Relaxed structures: Na2GeO3

Hydrostatic pressure was applied to Na2GeO3. The atoms and the lattice relaxed at each pressure.

Na2GeO3 (Cmc21), relaxed in r2SCAN (VASP):
{"group": "Cmc2_1", "cell": {"a": 10.855, "b": 6.208, "c": 4.879}, "sites": [["Ge", "4a", 0, 0.1651, 0.9641], ["Na", "8b", 0.1676, 0.3382, 0.501], ["O", "4a", 0, 0.1062, 0.5975], ["O", "8b", 0.1372, 0.2969, 0.0249]]}

Na2GeO3 (Cmc21), relaxed in PBEsol (GPAW):
{"group": "Cmc2_1", "cell": {"a": 10.921, "b": 6.279, "c": 4.907}, "sites": [["Ge", "4a", 0, 0.164, 0.9649], ["Na", "8b", 0.1673, 0.3395, 0.501], ["O", "4a", 0, 0.1075, 0.5961], ["O", "8b", 0.1377, 0.2968, 0.0252]]}

Na2GeO3 (Cmc21), relaxed in AM05 (VASP):
{"group": "Cmc2_1", "cell": {"a": 10.905, "b": 6.279, "c": 4.951}, "sites": [["Ge", "4a", 0, 0.1634, 0.965], ["Na", "8b", 0.167, 0.3394, 0.4985], ["O", "4a", 0, 0.1037, 0.6028], ["O", "8b", 0.1363, 0.2953, 0.0243]]}

Na2GeO3 (Cmc21), relaxed in LDA (CP2K):
{"group": "Cmc2_1", "cell": {"a": 10.651, "b": 6.14, "c": 4.821}, "sites": [["Ge", "4a", 0, 0.1645, 0.965], ["Na", "8b", 0.1669, 0.3402, 0.4998], ["O", "4a", 0, 0.1066, 0.5977], ["O", "8b", 0.1373, 0.2966, 0.0255]]}

Na2GeO3 (Cmc21), at 5 GPa, relaxed in r2SCAN (VASP):
{"group": "Cmc2_1", "cell": {"a": 10.715, "b": 6.073, "c": 4.712}, "sites": [["Ge", "4a", 0, 0.1677, 0.9636], ["Na", "8b", 0.1689, 0.3377, 0.507], ["O", "4a", 0, 0.1125, 0.5842], ["O", "8b", 0.139, 0.2992, 0.0258]]}

Na2GeO3 (Cmc21), at 5 GPa, relaxed in PBEsol (GPAW):
{"group": "Cmc2_1", "cell": {"a": 10.76, "b": 6.143, "c": 4.718}, "sites": [["Ge", "4a", 0, 0.1667, 0.9651], ["Na", "8b", 0.1688, 0.3398, 0.5074], ["O", "4a", 0, 0.114, 0.5815], ["O", "8b", 0.1398, 0.2993, 0.026]]}

Na2GeO3 (Cmc21), at 5 GPa, relaxed in AM05 (VASP):
{"group": "Cmc2_1", "cell": {"a": 10.718, "b": 6.134, "c": 4.763}, "sites": [["Ge", "4a", 0, 0.1662, 0.9648], ["Na", "8b", 0.1684, 0.3394, 0.5046], ["O", "4a", 0, 0.1103, 0.5887], ["O", "8b", 0.1384, 0.2982, 0.0254]]}

Na2GeO3 (Cmc21), at 5 GPa, relaxed in LDA (CP2K):
{"group": "Cmc2_1", "cell": {"a": 10.51, "b": 6.013, "c": 4.645}, "sites": [["Ge", "4a", 0, 0.1671, 0.9642], ["Na", "8b", 0.169, 0.3403, 0.5071], ["O", "4a", 0, 0.1125, 0.5835], ["O", "8b", 0.139, 0.2989, 0.0258]]}

Na2GeO3 (Cmc21), at 10 GPa, relaxed in r2SCAN (VASP):
{"group": "Cmc2_1", "cell": {"a": 10.639, "b": 5.946, "c": 4.586}, "sites": [["Ge", "4a", 0, 0.1701, 0.9639], ["Na", "8b", 0.1705, 0.3363, 0.5111], ["O", "4a", 0, 0.1179, 0.574], ["O", "8b", 0.1402, 0.3006, 0.0267]]}

Na2GeO3 (Cmc21), at 10 GPa, relaxed in PBEsol (GPAW):
{"group": "Cmc2_1", "cell": {"a": 10.684, "b": 6.018, "c": 4.576}, "sites": [["Ge", "4a", 0, 0.1689, 0.9662], ["Na", "8b", 0.1703, 0.339, 0.5119], ["O", "4a", 0, 0.1198, 0.5699], ["O", "8b", 0.1411, 0.3005, 0.0268]]}

Na2GeO3 (Cmc21), at 10 GPa, relaxed in AM05 (VASP):
{"group": "Cmc2_1", "cell": {"a": 10.616, "b": 6.015, "c": 4.616}, "sites": [["Ge", "4a", 0, 0.1683, 0.9653], ["Na", "8b", 0.1698, 0.3392, 0.5093], ["O", "4a", 0, 0.116, 0.5768], ["O", "8b", 0.1399, 0.2996, 0.0263]]}

Na2GeO3 (Cmc21), at 10 GPa, relaxed in LDA (CP2K):
{"group": "Cmc2_1", "cell": {"a": 10.414, "b": 5.905, "c": 4.523}, "sites": [["Ge", "4a", 0, 0.1689, 0.9652], ["Na", "8b", 0.1702, 0.3402, 0.5101], ["O", "4a", 0, 0.1174, 0.5741], ["O", "8b", 0.1403, 0.3001, 0.027]]}

Na2GeO3 (Cmc21), at 15 GPa, relaxed in r2SCAN (VASP):
{"group": "Cmc2_1", "cell": {"a": 10.719, "b": 5.749, "c": 4.486}, "sites": [["Ge", "4a", 0, 0.1738, 0.965], ["Na", "8b", 0.1724, 0.3304, 0.5136], ["O", "4a", 0, 0.1255, 0.5656], ["O", "8b", 0.1407, 0.3002, 0.0278]]}

Na2GeO3 (Cmc21), at 15 GPa, relaxed in PBEsol (GPAW):
{"group": "Cmc2_1", "cell": {"a": 10.735, "b": 5.84, "c": 4.466}, "sites": [["Ge", "4a", 0, 0.1721, 0.9676], ["Na", "8b", 0.1722, 0.3346, 0.5152], ["O", "4a", 0, 0.1269, 0.5601], ["O", "8b", 0.1418, 0.3005, 0.0277]]}

Na2GeO3 (Cmc21), at 15 GPa, relaxed in AM05 (VASP):
{"group": "Cmc2_1", "cell": {"a": 10.604, "b": 5.875, "c": 4.501}, "sites": [["Ge", "4a", 0, 0.1708, 0.9663], ["Na", "8b", 0.1714, 0.3367, 0.5129], ["O", "4a", 0, 0.1219, 0.567], ["O", "8b", 0.1407, 0.3001, 0.0272]]}

Na2GeO3 (Cmc21), at 15 GPa, relaxed in LDA (CP2K):
{"group": "Cmc2_1", "cell": {"a": 10.468, "b": 5.731, "c": 4.421}, "sites": [["Ge", "4a", 0, 0.1725, 0.9657], ["Na", "8b", 0.1725, 0.3349, 0.5135], ["O", "4a", 0, 0.1239, 0.5652], ["O", "8b", 0.1408, 0.3007, 0.0278]]}

Na2GeO3 (Cmc21), at 20 GPa, relaxed in r2SCAN (VASP):
{"group": "Cmc2_1", "cell": {"a": 11.89, "b": 4.441, "c": 4.466}, "sites": [["Ge", "4a", 0, 0.2073, 0.4572], ["Na", "8b", 0.1795, 0.2465, 0.0198], ["O", "4a", 0, 0.1973, 0.0524], ["O", "8b", 0.1398, 0.2713, 0.5322]]}

Na2GeO3 (Cmc21), at 20 GPa, relaxed in PBEsol (GPAW):
{"group": "Cmc2_1", "cell": {"a": 12.025, "b": 4.402, "c": 4.448}, "sites": [["Ge", "4a", 0, 0.2118, 0.4584], ["Na", "8b", 0.1791, 0.2447, 0.0218], ["O", "4a", 0, 0.2057, 0.0462], ["O", "8b", 0.1406, 0.269, 0.5326]]}

Na2GeO3 (Cmc21), at 20 GPa, relaxed in AM05 (VASP):
{"group": "Cmc2_1", "cell": {"a": 11.917, "b": 4.462, "c": 4.474}, "sites": [["Ge", "4a", 0, 0.2066, 0.4575], ["Na", "8b", 0.179, 0.2469, 0.0196], ["O", "4a", 0, 0.1968, 0.0524], ["O", "8b", 0.1393, 0.2718, 0.5321]]}

Na2GeO3 (Cmc21), at 20 GPa, relaxed in LDA (CP2K):
{"group": "Cmc2_1", "cell": {"a": 11.719, "b": 4.367, "c": 4.397}, "sites": [["Ge", "4a", 0, 0.2092, 0.457], ["Na", "8b", 0.1796, 0.2459, 0.0201], ["O", "4a", 0, 0.1995, 0.0512], ["O", "8b", 0.14, 0.2716, 0.5325]]}
